Computed properties of Sn4TiSSe9 (P3m1)

This crystal was built from Hf4ZrSSe9 (P3m1; itself made from HfSe2 by substitution) by replacing Zr by Ti, then replacing Hf by Sn.

Method
We optimised the atoms and lattice with plane-wave rVV10 in our DFT code, keeping the symmetry. We then ran the hybrid HSE06 (our DFT code) on the result. For comparison we relaxed it with r2SCAN+rVV10 (our DFT code).

Computing times, on virtual CPUs of a shared AMD EPYC server
Method | k-points | One run
rVV10 (our DFT code) | 10×10×1 | 69 s on 1 CPU
r2SCAN+rVV10 (our DFT code) | 10×10×1 | 64 s on 2 CPUs
HSE06 (our DFT code) | 10×10×1 | 59 s on 12 CPUs
HSE06 (VASP) | 10×10×1 | not given
PBEsol+DMFT (w2dynamics) | 10×10×1 | not given
One run is the wall time to compute the 15-atom cell from scratch, at fixed geometry with those k-points, plus any analysis of its bands, orbitals and charges, which differs between methods. HSE06 (VASP) takes its exact exchange from every second k-point along each axis. DMFT's k-points and times are for primitive cells, which can have fewer atoms, and one run covers its bands and all the iterations of its loop.

The formation energy's elemental references include the S8 molecule. The geometry comes from the rVV10 functional, which tends to make lattice constants too large, by up to about 3%.

Structure
The crystal is trigonal (P3m1). Its primitive cell in POSCAR format:
Sn4TiSSe9
1.0
3.8538 0 0
-1.9269 3.3375 0
0 0 30.2657
S Se Ti Sn
1 9 1 4
Direct
0 0 0.7573
0 0 0.1438
0.6667 0.3333 0.0475
0 0 0.3486
0.6667 0.3333 0.2518
0 0 0.5528
0.6667 0.3333 0.4566
0.6667 0.3333 0.6607
0 0 0.9395
0.6667 0.3333 0.8453
0.3333 0.6667 0.7955
0.3333 0.6667 0.9935
0.3333 0.6667 0.1978
0.3333 0.6667 0.4026
0.3333 0.6667 0.6068

Stability
At 0 K, rVV10 finds it unstable, with imaginary vibration at the zone centre (down to 66i cm⁻¹), though r2SCAN+rVV10 finds no imaginary vibration at the zone centre.

Properties
Property | Method and value
Band gap (eV) | rVV10 gives 0.14, HSE06 gives 0.83, r2SCAN+rVV10 gives 0.49
Formation energy (eV/atom) | rVV10 gives −0.462, r2SCAN+rVV10 gives −0.619
Volume per atom (Å³) | rVV10 gives 25.95, r2SCAN+rVV10 gives 25.28
Bulk modulus (GPa) | r2SCAN+rVV10 gives 34

Dynamical mean-field theory (PBEsol+DMFT in w2dynamics; U = 3.7 eV and J = 0.57 eV on Ti d; a static U of 3 eV on S p and 3 eV on Se p) describes the paramagnet at 600 K. Such results depend on U and J, and a gap is typically 0.6 eV off. The paramagnet is an insulator, whose states are 2% Ti d just below the gap and 75% just above. It has a gap of about 0.3 eV and no large unscreened d moment.